Relaxed structures from a DFT study of Ca on B's site in BN (P63/mmc)

They can include metastable forms and reference structures, such as a clean host or a free molecule. Learned potentials proposed many of the starting structures, and made any amorphous part.

A periodic cell (B47CaN48, charge +1, net moment 2 μB), relaxed in DD-RSH-CAM:
96
Lattice="3.7508 -6.4965 6.5286 -7.5016 0 6.5286 -5.001 -8.662 0" pbc="T T T"
N -3.624 -8.02 1.302
B -3.742 -5.026 1.331
N -2.501 -5.774 1.407
N -0.003 -1.459 1.432
B -1.259 -0.745 1.442
N -6.346 -7.988 1.534
B -1.251 -5.053 1.536
N -3.752 -3.593 1.472
N -1.255 -3.614 1.544
B -2.502 -2.887 1.517
B -0.003 -2.899 1.536
N -2.511 -1.451 1.52
Ca -4.823 -7.113 2.993
B -3.753 -12.271 4.88
N -5.006 -11.546 4.931
N -2.504 -11.545 4.86
B -2.498 -10.109 4.93
N -8.752 -9.384 4.911
N -1.253 -9.383 4.897
B -8.756 -7.943 4.924
B -1.247 -7.945 4.94
N -0.006 -7.219 4.882
B -0.001 -5.775 4.894
N -1.258 -5.055 4.945
N 1.246 -5.052 4.858
B -6.252 -3.605 4.943
B -1.254 -3.609 4.938
N -5.002 -2.89 4.923
N -2.505 -2.888 4.94
B -5.004 -1.443 4.878
B -7.51 -10.108 4.963
B -5.006 -10.113 5.033
N -7.498 -7.221 5.044
B -7.508 -5.774 5.013
B -2.497 -5.772 5.048
B -3.755 -3.604 4.97
N -6.254 -9.381 5.067
N -3.754 -9.379 5.059
N -2.512 -7.223 5.061
N -6.247 -5.058 5.065
N -3.76 -5.059 5.075
B -6.276 -7.954 5.222
B -3.734 -7.958 5.259
N -5.005 -7.221 5.336
B -5.008 -5.752 5.266
N -1.263 -12.144 7.825
B -2.533 -11.52 7.915
B -11.242 -9.432 7.902
B -9.96 -7.217 7.876
B -3.787 -13.704 7.994
N -3.77 -12.261 7.991
N -8.732 -7.946 8.049
B -5.017 -11.544 8.111
N -9.992 -10.131 8.054
N -2.518 -10.085 8.06
B -8.749 -9.394 8.092
B -1.259 -9.375 8.064
N -1.257 -7.937 8.133
B -0.009 -7.217 8.092
N -7.508 -5.776 8.148
N -0.024 -5.772 8.086
N -6.258 -3.617 8.139
B -5.002 -2.905 8.139
N -6.262 -12.27 8.159
B -7.51 -11.553 8.18
N -7.505 -10.11 8.17
N -5.011 -10.103 8.167
B -6.259 -9.385 8.195
B -3.765 -9.376 8.161
N -6.253 -7.941 8.211
N -3.758 -7.936 8.208
B -7.495 -7.218 8.152
B -5.006 -7.217 8.233
B -2.506 -7.217 8.19
N -5.01 -5.776 8.22
N -2.511 -5.776 8.196
B -6.258 -5.055 8.187
B -3.757 -5.057 8.216
B -1.268 -5.05 8.152
N -3.756 -3.618 8.189
N -8.752 -13.714 11.328
B -7.505 -14.435 11.355
N -6.247 -13.716 11.38
B -8.752 -12.274 11.358
B -6.25 -12.272 11.378
N -4.995 -11.552 11.422
N -7.5 -11.55 11.358
B -7.499 -10.108 11.377
B -5 -10.107 11.393
N -6.25 -9.385 11.371
N -3.747 -9.388 11.397
B -6.251 -7.941 11.378
B -3.751 -7.941 11.368
N -5.002 -7.219 11.363
N -2.5 -7.22 11.364
B -5 -5.773 11.36

A periodic cell (B47CaN48, net moment 1 μB), relaxed in DD-RSH-CAM:
96
Lattice="3.7508 -6.4965 6.5286 -7.5016 0 6.5286 -5.001 -8.662 0" pbc="T T T"
B -1.235 -5.047 1.704
N -3.747 -3.599 1.747
N -1.241 -3.602 1.686
B -2.496 -2.885 1.717
B 0.005 -2.86 1.677
N -2.526 -1.463 1.738
B -3.703 -9.372 1.838
N -2.472 -5.78 1.817
N 0.004 -1.421 1.752
B -1.286 -0.705 1.824
N -6.376 -7.976 1.883
N -3.616 -7.983 1.938
B -2.445 -7.261 1.857
B -3.695 -5.032 1.893
N -5.008 -5.57 1.952
N 1.253 -5.054 4.745
B -3.757 -12.268 4.78
N -2.497 -11.552 4.761
B -2.503 -10.099 4.849
B -0.005 -5.777 4.846
B -4.994 -1.446 4.848
N -4.997 -11.551 4.879
B -7.497 -10.105 4.913
B -5 -10.103 4.902
N -8.753 -9.383 4.878
N -6.25 -9.385 4.926
N -3.748 -9.386 4.911
N -1.25 -9.384 4.871
B -8.745 -7.942 4.85
B -6.248 -7.938 4.911
B -3.754 -7.938 4.91
B -1.254 -7.938 4.896
N -7.505 -7.217 4.912
N -2.498 -7.218 4.934
N 0.002 -7.218 4.865
B -7.502 -5.776 4.905
B -5.001 -5.779 4.94
B -2.5 -5.776 4.934
N -6.254 -5.051 4.932
N -3.749 -5.051 4.946
N -1.246 -5.053 4.91
B -6.251 -3.61 4.902
B -3.749 -3.609 4.932
B -1.249 -3.609 4.907
N -5.002 -2.885 4.905
N -2.498 -2.887 4.928
N -5.001 -7.217 4.953
Ca -1.213 -13.78 6.956
N -6.262 -12.28 8.136
B -7.5 -11.555 8.115
N -7.486 -10.116 8.137
N -5.005 -10.112 8.149
B -6.246 -9.388 8.128
N -6.232 -7.944 8.121
N -3.757 -7.942 8.112
B -4.998 -7.218 8.096
B -2.51 -7.226 8.118
N -5.008 -5.775 8.097
N -2.523 -5.784 8.103
B -3.761 -5.057 8.087
B -1.279 -5.063 8.146
B -6.253 -5.042 8.125
N -3.747 -3.619 8.107
B -5.015 -11.556 8.191
N -9.969 -10.132 8.249
N -2.521 -10.09 8.245
B -8.729 -9.394 8.213
B -3.766 -9.379 8.159
B -1.258 -9.385 8.233
N -1.267 -7.951 8.167
B -7.471 -7.22 8.172
B -0.018 -7.229 8.221
N -7.489 -5.771 8.165
N -0.061 -5.789 8.228
N -6.25 -3.601 8.152
B -4.991 -2.892 8.158
B -3.8 -13.758 8.342
N -3.781 -12.28 8.309
N -8.687 -7.952 8.254
B -2.565 -11.525 8.394
B -7.483 -14.447 11.123
N -8.752 -13.715 11.066
B -8.754 -12.251 11.134
B -5.021 -5.784 11.125
N -6.256 -13.715 11.278
B -6.247 -12.268 11.303
N -7.506 -11.551 11.279
B -3.752 -7.947 11.294
N -5.001 -7.215 11.262
N -2.501 -7.215 11.27
N -5.006 -11.549 11.395
B -7.505 -10.099 11.36
B -5.003 -10.105 11.39
N -6.253 -9.383 11.384
N -3.753 -9.381 11.385
B -6.258 -7.941 11.354

A periodic cell (B47CaN48, charge -1), relaxed in DD-RSH-CAM:
96
Lattice="3.7508 -6.4965 6.5286 -7.5016 0 6.5286 -5.001 -8.662 0" pbc="T T T"
N -3.563 -8.027 1.154
B -1.296 -0.73 1.263
N 0.021 -1.436 1.381
N -3.736 -3.596 1.54
B -2.497 -2.901 1.503
B 0.014 -2.873 1.518
N -2.479 -5.79 1.575
B -1.245 -5.064 1.592
B -3.762 -5.046 1.647
N -1.231 -3.613 1.555
N -4.989 -5.648 1.853
Ca -4.974 -7.607 2.712
N 1.263 -5.066 4.85
B -3.732 -12.29 4.892
N -4.985 -11.561 4.918
N -2.484 -11.564 4.892
B -7.492 -10.121 4.93
B -2.476 -10.128 4.938
N -8.734 -9.399 4.893
N -1.233 -9.4 4.907
B -8.741 -7.956 4.914
B -1.228 -7.959 4.929
N 0.015 -7.235 4.871
B 0.019 -5.789 4.879
N -1.236 -5.067 4.914
B -6.236 -3.622 4.918
B -3.736 -3.621 4.937
B -1.234 -3.624 4.914
N -4.983 -2.904 4.897
N -2.484 -2.9 4.914
B -4.989 -1.458 4.868
B -4.984 -10.127 4.995
N -6.233 -9.392 5.003
N -3.734 -9.393 5.006
N -7.481 -7.234 5.006
N -2.484 -7.234 5.02
B -7.486 -5.785 4.98
B -2.481 -5.785 4.991
N -6.234 -5.067 5.016
N -3.732 -5.065 5.026
B -6.251 -7.957 5.139
B -3.717 -7.959 5.147
B -4.984 -5.769 5.099
N -4.983 -7.23 5.178
N -2.64 -14.513 7.691
B -11.163 -9.4 7.806
B -3.77 -13.755 7.928
B -9.943 -7.26 7.934
N -9.938 -10.157 8.008
N 1.228 -7.978 7.954
B -0.007 -7.233 8.029
N -0.041 -5.792 8.047
N -3.739 -12.288 8.112
N -2.505 -10.08 8.107
B -8.707 -9.404 8.081
B -1.242 -9.386 8.099
N -8.674 -7.962 8.084
N -1.257 -7.944 8.107
B -1.256 -5.067 8.137
N -6.234 -3.611 8.118
B -4.968 -2.911 8.107
N -6.236 -12.285 8.156
B -7.474 -11.567 8.168
B -4.97 -11.573 8.152
B -2.465 -11.538 8.191
N -7.463 -10.126 8.162
N -4.981 -10.118 8.178
B -6.22 -9.4 8.188
B -3.738 -9.382 8.153
N -6.217 -7.952 8.19
N -3.745 -7.938 8.17
B -7.461 -7.227 8.159
B -4.984 -7.218 8.197
B -2.495 -7.223 8.158
N -7.479 -5.781 8.153
N -4.993 -5.777 8.189
N -2.505 -5.785 8.172
B -3.742 -5.064 8.19
B -6.243 -5.05 8.164
N -3.724 -3.629 8.17
B -7.488 -14.451 11.412
N -8.735 -13.731 11.367
N -6.229 -13.731 11.385
B -8.733 -12.295 11.409
B -6.234 -12.291 11.409
N -7.483 -11.568 11.4
N -4.98 -11.567 11.428
B -7.482 -10.128 11.41
B -4.983 -10.124 11.401
N -6.234 -9.403 11.383
N -3.733 -9.403 11.39
B -6.232 -7.958 11.38
B -3.735 -7.956 11.371
N -4.985 -7.237 11.357
N -2.483 -7.237 11.362
B -4.981 -5.789 11.409

A periodic cell (B47CaN48, charge -2, net moment 1 μB), relaxed in DD-RSH-CAM:
96
Lattice="3.7508 -6.4965 6.5286 -7.5016 0 6.5286 -5.001 -8.662 0" pbc="T T T"
N -3.569 -8.03 1.123
B -1.296 -0.727 1.258
N 0.019 -1.438 1.368
N -2.479 -5.793 1.545
B -2.494 -2.898 1.526
B 0.014 -2.872 1.522
N -2.517 -1.479 1.46
B -1.247 -5.068 1.588
B -3.759 -5.045 1.592
N -3.73 -3.592 1.551
N -1.23 -3.615 1.56
N -4.99 -5.65 1.713
Ca -5.011 -7.541 2.686
B -3.73 -12.293 4.914
N -4.984 -11.572 4.946
N -2.481 -11.575 4.922
B -7.484 -10.119 4.932
N -8.735 -9.399 4.898
N -1.234 -9.4 4.932
B -8.744 -7.953 4.915
B -3.717 -7.956 4.864
N 0.028 -7.231 4.906
B 0.025 -5.789 4.904
N -1.225 -5.064 4.945
N 1.269 -5.068 4.858
B -6.238 -3.623 4.919
B -3.734 -3.63 4.94
B -1.23 -3.627 4.935
N -4.985 -2.906 4.902
N -2.484 -2.901 4.927
B -4.986 -1.461 4.872
B -4.968 -10.131 5.017
B -2.489 -10.132 4.978
N -6.234 -9.393 4.997
N -3.733 -9.43 5.042
B -1.228 -7.947 4.972
N -7.495 -7.228 5.004
B -7.494 -5.784 4.975
B -2.467 -5.797 5.021
N -6.243 -5.062 5.014
N -3.733 -5.069 5.022
B -6.246 -7.945 5.117
N -5.003 -7.223 5.127
N -2.451 -7.219 5.053
B -4.992 -5.783 5.085
N -2.645 -14.517 7.63
B -11.164 -9.396 7.817
B -3.77 -13.761 7.895
B -9.95 -7.27 7.932
N -9.939 -10.158 8.03
N -3.74 -12.289 8.069
B -4.97 -11.572 8.139
B -2.466 -11.533 8.123
N -2.505 -10.075 8.105
B -8.71 -9.404 8.105
B -3.739 -9.377 8.141
B -1.24 -9.387 8.109
N -8.674 -7.963 8.098
N -1.249 -7.946 8.132
B -0.003 -7.232 8.053
N -0.041 -5.792 8.058
B -1.257 -5.068 8.144
N -6.235 -3.612 8.124
B -4.968 -2.912 8.121
N -6.236 -12.285 8.16
B -7.476 -11.567 8.177
N -7.464 -10.127 8.177
N -4.982 -10.118 8.178
B -6.221 -9.398 8.193
N -6.215 -7.952 8.197
N -3.741 -7.937 8.18
B -7.461 -7.23 8.165
B -4.979 -7.219 8.19
B -2.491 -7.227 8.158
N -7.48 -5.782 8.155
N -4.992 -5.777 8.191
N -2.503 -5.787 8.184
B -6.242 -5.053 8.167
B -3.74 -5.068 8.196
N -3.724 -3.632 8.181
B -7.489 -14.452 11.425
N -8.733 -13.733 11.377
N -6.233 -13.729 11.388
B -8.736 -12.298 11.431
B -6.24 -12.288 11.413
N -7.486 -11.567 11.41
N -4.988 -11.563 11.426
B -7.492 -10.122 11.424
B -4.988 -10.121 11.402
N -6.235 -9.401 11.394
N -3.735 -9.402 11.389
B -6.23 -7.954 11.396
B -3.733 -7.956 11.373
N -4.98 -7.238 11.363
N -2.482 -7.24 11.367
B -4.979 -5.789 11.427

A periodic cell (B47CaN48, charge -1), relaxed in HSE06:
96
Lattice="3.7508 -6.4965 6.5286 -7.5016 0 6.5286 -5.001 -8.662 0" pbc="T T T"
Ca -4.61 -7.022 0.549
B -1.257 -0.709 1.58
N -1.239 -3.624 1.706
B 0.011 -2.884 1.661
N -2.5 -1.46 1.715
N 0.023 -1.451 1.672
B -1.258 -5.072 1.753
B -2.487 -2.882 1.764
B -3.691 -9.409 1.861
N -2.499 -5.797 1.912
N -3.729 -3.575 1.854
B -2.448 -7.287 2.017
B -3.77 -5.013 2.031
N -3.598 -8.054 2.142
N -5.008 -5.631 2.131
B -3.735 -12.279 4.809
N -2.477 -11.558 4.782
N 1.27 -5.06 4.767
N -4.976 -11.557 4.894
B -7.474 -10.112 4.916
B -4.976 -10.111 4.919
B -2.482 -10.108 4.888
N -8.73 -9.39 4.886
N -6.227 -9.39 4.925
N -1.228 -9.392 4.914
B -8.721 -7.951 4.854
B -6.222 -7.945 4.92
B -3.732 -7.945 4.926
B -1.231 -7.944 4.943
N -7.481 -7.226 4.904
N 0.024 -7.225 4.906
B -7.476 -5.783 4.909
B -4.979 -5.786 4.932
B 0.019 -5.782 4.879
N -1.224 -5.059 4.944
B -6.23 -3.619 4.925
B -1.226 -3.616 4.928
N -4.98 -2.892 4.933
N -2.476 -2.893 4.948
B -4.974 -1.455 4.866
N -3.726 -9.395 4.95
N -4.979 -7.225 4.969
N -2.475 -7.224 4.98
B -2.479 -5.781 4.97
N -6.234 -5.058 4.96
N -3.726 -5.057 4.985
B -3.727 -3.618 4.956
N -2.595 -14.506 7.861
B -3.733 -13.751 8.093
N -6.231 -12.283 8.132
B -7.474 -11.568 8.123
B -6.224 -9.399 8.147
N -6.223 -7.953 8.144
N -3.743 -7.933 8.139
B -4.987 -7.222 8.121
N -4.996 -5.781 8.119
N -2.497 -5.783 8.141
B -6.251 -5.061 8.148
B -3.742 -5.069 8.111
N -3.725 -3.634 8.117
N -3.727 -12.276 8.193
B -4.964 -11.566 8.158
N -9.95 -10.16 8.236
N -7.468 -10.129 8.152
N -4.982 -10.114 8.158
B -8.716 -9.411 8.242
B -3.741 -9.374 8.176
N -1.247 -7.936 8.208
B -7.468 -7.234 8.216
B -2.49 -7.223 8.153
B 0.01 -7.223 8.213
N -7.494 -5.788 8.202
N -0.017 -5.783 8.201
B -1.242 -5.065 8.158
N -6.237 -3.624 8.158
B -4.975 -2.916 8.151
N -2.505 -10.067 8.274
B -1.24 -9.374 8.296
N -8.682 -7.969 8.327
B -2.474 -11.519 8.397
N -8.733 -13.724 11.132
B -7.47 -14.458 11.164
B -8.739 -12.264 11.175
B -4.998 -5.792 11.217
N -6.235 -13.724 11.31
B -6.224 -12.276 11.326
N -7.485 -11.561 11.318
B -3.734 -7.953 11.326
N -4.981 -7.229 11.285
N -2.479 -7.226 11.294
N -4.983 -11.558 11.407
B -7.484 -10.107 11.4
B -4.981 -10.113 11.414
N -6.232 -9.392 11.414
N -3.732 -9.39 11.412
B -6.234 -7.948 11.387

A periodic cell (B47CaN48, charge -1), relaxed in DD-RSH-CAM:
96
Lattice="3.7508 -6.4965 6.5286 -7.5016 0 6.5286 -5.001 -8.662 0" pbc="T T T"
Ca -4.673 -7.051 0.566
B -1.262 -0.711 1.624
B -1.255 -5.071 1.744
N -1.237 -3.622 1.708
B 0.012 -2.881 1.672
N -2.501 -1.466 1.721
N 0.025 -1.449 1.693
N -3.728 -3.576 1.833
B -2.488 -2.885 1.756
B -3.683 -9.409 1.854
N -2.498 -5.794 1.886
B -2.442 -7.287 1.978
B -3.774 -5.014 1.992
N -3.587 -8.052 2.101
N -5.009 -5.624 2.099
B -3.736 -12.277 4.813
N -2.478 -11.557 4.786
N 1.272 -5.059 4.777
N -4.977 -11.556 4.891
B -7.474 -10.112 4.911
B -4.977 -10.109 4.911
B -2.482 -10.106 4.878
N -8.73 -9.39 4.884
N -6.228 -9.39 4.92
N -3.726 -9.394 4.933
N -1.227 -9.391 4.898
B -8.722 -7.95 4.856
B -6.221 -7.944 4.909
B -3.731 -7.944 4.907
B -1.229 -7.944 4.924
N -7.481 -7.227 4.9
N 0.025 -7.224 4.895
B -7.476 -5.784 4.901
B -4.978 -5.786 4.913
B 0.021 -5.782 4.875
N -6.233 -5.059 4.944
N -1.223 -5.059 4.932
B -6.229 -3.621 4.914
B -3.726 -3.618 4.941
B -1.226 -3.616 4.921
N -4.979 -2.893 4.922
N -2.475 -2.893 4.938
B -4.973 -1.456 4.864
N -4.978 -7.226 4.952
N -2.473 -7.224 4.956
B -2.477 -5.782 4.951
N -3.724 -5.058 4.963
N -2.602 -14.506 7.953
B -3.744 -13.752 8.139
N -6.234 -12.283 8.146
B -7.475 -11.567 8.136
N -3.74 -7.931 8.147
B -4.983 -7.221 8.131
N -4.995 -5.781 8.133
B -3.74 -5.072 8.126
N -3.723 -3.638 8.133
N -3.732 -12.273 8.215
B -4.968 -11.564 8.171
N -9.946 -10.165 8.24
N -7.468 -10.127 8.16
N -4.983 -10.112 8.166
B -8.715 -9.41 8.241
B -6.224 -9.398 8.155
B -3.743 -9.37 8.182
N -6.217 -7.952 8.151
N -1.241 -7.94 8.21
B -7.462 -7.233 8.214
B -2.484 -7.228 8.161
B 0.012 -7.223 8.219
N -7.49 -5.787 8.204
N -2.499 -5.788 8.152
N -0.026 -5.784 8.213
B -6.248 -5.058 8.158
B -1.248 -5.065 8.17
N -6.236 -3.622 8.17
B -4.971 -2.919 8.164
N -2.509 -10.062 8.272
B -1.241 -9.378 8.287
N -8.673 -7.967 8.313
B -2.476 -11.512 8.392
B -7.469 -14.458 11.183
N -8.731 -13.722 11.159
B -8.738 -12.261 11.189
B -4.997 -5.791 11.228
N -6.236 -13.723 11.316
B -6.223 -12.275 11.331
N -7.484 -11.56 11.318
B -3.733 -7.954 11.33
N -4.98 -7.227 11.295
N -2.479 -7.227 11.302
N -4.982 -11.557 11.402
B -7.483 -10.106 11.393
B -4.98 -10.113 11.408
N -6.232 -9.392 11.407
N -3.731 -9.391 11.408
B -6.233 -7.948 11.385

A periodic cell (B47CaN48, atomic moments summing to 0.8 μB), relaxed in r2SCAN+rVV10:
96
Lattice="3.7508 -6.4965 6.5286 -7.5016 0 6.5286 -5.001 -8.662 0" pbc="T T T"
N -3.656 -8.031 1.287
B -3.776 -5.04 1.409
N 0.014 -1.463 1.44
B -1.236 -0.743 1.357
N -2.518 -5.791 1.494
N -3.748 -3.584 1.513
B -2.498 -2.887 1.54
N -2.502 -1.446 1.5
B -1.271 -5.068 1.593
N -1.254 -3.619 1.582
B -0.001 -2.898 1.567
Ca -4.922 -7.225 2.848
N 1.247 -5.051 4.837
B -3.75 -12.271 4.867
N -5.004 -11.545 4.914
N -2.504 -11.545 4.855
B -2.497 -10.11 4.933
N -8.75 -9.383 4.908
N -1.252 -9.383 4.905
B -8.758 -7.941 4.93
B -1.246 -7.944 4.946
N -0.004 -7.218 4.877
B 0.001 -5.774 4.879
N -1.255 -5.053 4.93
B -6.252 -3.605 4.945
B -1.252 -3.609 4.921
N -5 -2.89 4.918
N -2.502 -2.887 4.928
B -5.004 -1.442 4.876
B -7.508 -10.107 4.956
B -5.003 -10.113 5.026
N -7.497 -7.219 5.046
B -7.508 -5.771 5.02
B -2.495 -5.771 5.043
B -3.754 -3.605 4.965
N -6.252 -9.38 5.062
N -3.753 -9.38 5.059
N -2.505 -7.22 5.074
N -6.249 -5.055 5.069
N -3.754 -5.055 5.079
B -3.734 -7.953 5.238
B -6.271 -7.949 5.22
B -5.004 -5.755 5.236
N -5.002 -7.219 5.314
N -2.621 -14.493 7.799
B -3.775 -13.686 7.913
N -1.288 -12.148 7.868
B -11.2 -9.411 7.918
B -9.994 -7.262 7.932
N -3.764 -12.244 8.001
B -2.505 -11.494 7.963
B -5.004 -11.539 8.142
N -9.968 -10.154 8.065
N -2.518 -10.053 8.105
B -8.738 -9.399 8.116
B -1.249 -9.366 8.105
N -8.72 -7.957 8.074
B 0.005 -7.209 8.084
N -0.017 -5.765 8.065
N -6.251 -12.268 8.184
B -7.499 -11.554 8.211
N -7.49 -10.114 8.206
N -5.002 -10.096 8.214
B -6.25 -9.384 8.238
B -3.758 -9.359 8.205
N -1.246 -7.924 8.166
B -7.497 -7.225 8.188
B -2.494 -7.211 8.228
N -7.511 -5.781 8.194
N -2.501 -5.773 8.228
B -6.263 -5.056 8.227
B -1.256 -5.046 8.167
N -6.253 -3.62 8.176
N -3.742 -3.625 8.22
B -4.99 -2.912 8.163
N -6.246 -7.94 8.255
N -3.753 -7.921 8.258
B -5.003 -7.21 8.277
N -5.008 -5.772 8.26
B -3.751 -5.058 8.251
N -8.752 -13.714 11.337
B -7.505 -14.435 11.381
N -6.246 -13.715 11.384
B -8.752 -12.275 11.38
B -6.252 -12.273 11.395
N -4.997 -11.551 11.432
N -7.5 -11.549 11.37
B -7.5 -10.109 11.39
B -5 -10.106 11.401
N -6.25 -9.385 11.379
N -3.748 -9.387 11.399
B -6.25 -7.941 11.376
B -3.75 -7.94 11.368
N -5.001 -7.219 11.357
N -2.499 -7.22 11.361
B -4.997 -5.772 11.366
